Relaxed structures: K2H2MnOF5

One point defect at a time was put into K2H2MnOF5: O vacancy; F vacancy (next to 1 H and 1 Mn); Mn interstitial. The perfect cell has 44 atoms. Its lattice was held, and the atoms relaxed.

K2H2MnOF5 (P21/m), spin-polarized, not the ground state, relaxed in PBEsol:
{"group": "P2_1/m", "cell": {"a": 5.881, "b": 8.146, "c": 6.356, "beta": 97.87}, "sites": [["F", "2e", 0.0793, 0.75, 0.0002], ["F", "4f", 0.192, 0.0214, 0.2642], ["F", "4f", 0.2465, 0.0408, 0.8603], ["H", "4f", 0.3307, 0.6526, 0.36], ["K", "2e", 0.1234, 0.25, 0.5466], ["K", "2e", 0.4919, 0.75, 0.8731], ["Mn", "2a", 0, 0, 0], ["O", "2e", 0.3949, 0.75, 0.4409]]}

K2H2MnOF5 (P21/m), spin-polarized, not the ground state, relaxed in r2SCAN:
{"group": "P2_1/m", "cell": {"a": 5.857, "b": 8.198, "c": 6.23, "beta": 96.54}, "sites": [["F", "2e", 0.0736, 0.75, 0.0095], ["F", "4f", 0.1899, 0.0226, 0.2643], ["F", "4f", 0.25, 0.0347, 0.8518], ["H", "4f", 0.3537, 0.6548, 0.3581], ["K", "2e", 0.0973, 0.25, 0.5465], ["K", "2e", 0.4996, 0.75, 0.8817], ["Mn", "2a", 0, 0, 0], ["O", "2e", 0.4171, 0.75, 0.4371]]}

A neutral O vacancy in K2H2MnOF5 (P21/m), 44-atom cell, spin-polarized, not the ground state, relaxed in PBEsol:
43
Lattice="5.1001 0 6.2234 0 8.1464 0 -6.661 0 6.3915" pbc="T T T"
F 0.996 4.317 1.676
F 0.996 7.902 1.676
H 1.698 1.248 2.263
H 1.698 2.826 2.263
O 1.988 2.037 2.786
K -1.033 2.037 2.901
K 0.048 6.11 3.391
O -2.846 6.11 3.577
H -2.535 5.316 4.084
H -2.535 6.904 4.084
F -1.713 0.147 4.658
F -1.713 3.926 4.658
F 0.772 4.438 5.367
F 0.772 7.781 5.367
K -3.642 2.037 5.549
K 2.269 2.037 5.498
F -5.038 4.394 5.499
F -5.038 7.825 5.499
F -0.303 2.037 6.248
Mn -0.766 4.081 6.298
F -1.271 6.11 6.311
F 4.699 6.11 6.273
Mn -0.766 8.139 6.298
Mn -6.599 0.009 6.427
Mn -6.599 4.064 6.427
F -6.062 2.037 6.587
K 2.147 6.11 7.02
K -3.785 6.11 7.058
F -2.315 0.324 7.224
F 3.599 0.32 7.184
F -2.315 3.749 7.224
F 3.599 3.753 7.184
F 0.168 4.257 7.933
F 0.168 7.962 7.933
H 0.907 1.243 8.538
H 0.907 2.83 8.538
O 1.217 2.037 9.044
K -1.836 2.037 9.192
K -0.543 6.11 9.805
H -3.601 5.727 10.106
H -3.601 6.493 10.106
F -2.379 0.273 11.039
F -2.379 3.801 11.039

A neutral O vacancy in K2H2MnOF5 (P21/m), 44-atom cell, spin-polarized, not the ground state, relaxed in r2SCAN:
43
Lattice="5.1583 0 6.1816 0 8.1984 0 -6.5565 0 6.2006" pbc="T T T"
F 0.998 4.357 1.665
F 0.998 7.941 1.665
H 1.852 1.273 2.24
H 1.852 2.827 2.24
O 2.151 2.05 2.743
K -0.853 2.05 2.843
K -0.02 6.149 3.345
O -2.918 6.149 3.492
H 2.94 5.775 3.68
H 2.94 6.523 3.68
H -2.617 5.368 3.989
H -2.617 6.93 3.989
F -1.641 0.171 4.563
F -1.641 3.929 4.563
F 0.859 4.409 5.236
F 0.859 7.889 5.236
F -4.924 4.367 5.298
F -4.924 7.931 5.298
K -3.519 2.05 5.468
K 2.357 2.05 5.487
F -1.152 6.149 6.109
F 4.816 6.149 6.149
Mn -6.494 0.009 6.24
F -0.272 2.05 6.226
Mn -6.494 4.091 6.24
Mn -0.691 4.109 6.185
Mn -0.691 8.189 6.185
F -6.022 2.05 6.452
K -3.708 6.149 6.853
K 2.197 6.149 6.869
F -2.25 0.265 7.13
F -2.25 3.834 7.13
F 3.647 0.264 7.161
F 3.647 3.835 7.161
F 0.247 4.305 7.805
F 0.247 7.993 7.805
H 1.14 1.269 8.395
H 1.14 2.83 8.395
O 1.453 2.05 8.884
K -1.566 2.05 8.998
K -0.585 6.149 9.639
F -2.227 0.278 10.818
F -2.227 3.821 10.818

A neutral F vacancy (next to 1 H and 1 Mn) in K2H2MnOF5 (P21/m), 44-atom cell, spin-polarized, not the ground state, relaxed in PBEsol:
43
Lattice="5.1001 0 6.2234 0 8.1464 0 -6.661 0 6.3915" pbc="T T T"
F -0.186 6.035 0.308
F 1.009 0.026 1.74
H 1.661 1.342 2.251
O 1.928 2.183 2.744
K -1.083 1.996 2.884
K 0.197 6.285 3.445
O -2.784 6.082 3.583
H -2.486 5.289 4.099
H -2.481 6.877 4.09
F -1.683 0.132 4.665
F -1.764 3.869 4.722
F 0.707 4.434 5.386
F -5.093 7.869 5.437
K -3.66 2.021 5.512
K 2.245 2.045 5.492
F 0.793 7.805 5.464
F -4.942 4.368 5.657
F -6.391 2.073 6.212
Mn 5.085 8.135 6.229
Mn -0.772 0.006 6.345
F -0.282 2.026 6.287
Mn -0.816 4.058 6.339
F -1.27 6.114 6.369
K 2.116 6.077 7.072
K -3.764 6.271 7.069
F 3.501 0.266 7.174
F -2.337 0.392 7.217
F 3.547 3.765 7.249
F -2.348 3.671 7.294
F 0.151 4.235 7.947
F 0.119 7.969 8.019
H -4.403 2.811 8.469
H 0.908 2.811 8.529
H 0.902 1.222 8.556
O 1.206 2.025 9.053
K -1.745 1.915 9.304
O -3.767 6.075 9.746
K -0.497 6.043 9.792
H -3.347 5.273 10.168
H -3.387 6.868 10.218
F -2.513 4.02 10.722
F -2.586 8.131 10.902
Mn -1.612 4.062 12.508

A neutral F vacancy (next to 1 H and 1 Mn) in K2H2MnOF5 (P21/m), 44-atom cell, spin-polarized, not the ground state, relaxed in r2SCAN:
43
Lattice="5.1583 0 6.1816 0 8.1984 0 -6.5565 0 6.2006" pbc="T T T"
Mn -0.015 8.184 0.022
F -0.145 6.115 0.427
F 1.016 0.112 1.663
O 2.088 2.342 2.645
K -0.872 2.024 2.904
K 0.074 6.28 3.314
O -2.872 6.129 3.468
H 3.154 6.865 3.791
H -2.616 5.344 3.985
H -2.584 6.906 3.978
F -1.659 0.108 4.606
F -1.726 3.911 4.654
F -5.034 7.916 5.238
F 0.763 4.426 5.254
F 0.844 7.863 5.307
K -3.575 2.038 5.443
F -4.819 4.398 5.378
K 2.342 2.099 5.467
F -0.246 2.026 6.155
Mn -0.755 4.067 6.242
Mn -0.704 8.191 6.241
F -1.165 6.135 6.313
K -3.715 6.271 6.834
K 2.175 6.083 6.895
F 3.596 0.26 7.155
F -2.254 0.365 7.166
F -2.296 3.684 7.235
F 3.591 3.782 7.286
F 0.235 4.208 7.823
F 0.232 8.023 7.872
H -4.673 1.527 8.341
H -3.906 2.901 8.294
H 1.174 1.223 8.415
H 1.202 2.785 8.405
O 1.469 2.003 8.919
K -1.441 1.929 9.213
O -3.765 6.093 9.519
K -0.542 6.06 9.555
H -3.347 5.303 9.93
F -2.433 4.073 10.501
F -2.43 8.106 10.76
F -1.164 2.038 12.092
Mn -1.458 4.091 12.272

A neutral Mn interstitial in K2H2MnOF5 (P21/m), 44-atom cell, spin-polarized, not the ground state, relaxed in PBEsol:
45
Lattice="5.1001 0 6.2234 0 8.1464 0 -6.661 0 6.3915" pbc="T T T"
F 1.27 7.715 1.663
O 1.903 2.039 2.396
K -1.006 1.895 3.001
K 0.055 5.772 3.132
O -2.86 6.084 3.57
O 2.759 6.278 3.734
H -2.482 5.26 3.987
H -2.483 6.878 4.042
H 3.199 5.428 4.073
H 2.167 6.664 4.447
F -1.707 3.953 4.54
F -1.827 0.047 4.731
F 1.09 7.7 5.032
F -5.158 4.169 5.065
F -5.071 7.947 5.21
F 0.88 4.33 5.296
K -3.517 2.007 5.55
K 2.298 2.132 5.798
F -0.401 1.955 6.15
F 4.884 6.163 6.075
Mn -0.686 4.039 6.252
Mn -6.582 4.096 6.323
Mn -0.612 8.078 6.256
F -0.972 6.09 6.407
F -6.211 1.971 6.529
K -3.704 5.986 6.552
K 2.154 6.049 7.081
F 3.619 0.201 7.199
F -2.264 3.762 7.208
F 3.759 3.901 7.396
F -2.424 0.109 7.713
F -5.25 4.34 7.873
F 0.471 8.01 7.871
H -5.287 1.787 7.984
F 0.335 4.128 7.972
H 1.084 1.196 8.549
H 1.113 2.813 8.564
H -4.707 3.039 8.622
O 1.424 1.996 9.041
Mn -3.792 0.087 9.186
K -1.383 2.516 9.35
K -0.479 6.196 9.529
F -2.646 0.689 10.727
F -2.783 4.073 10.941
Mn -1.513 8.129 12.508
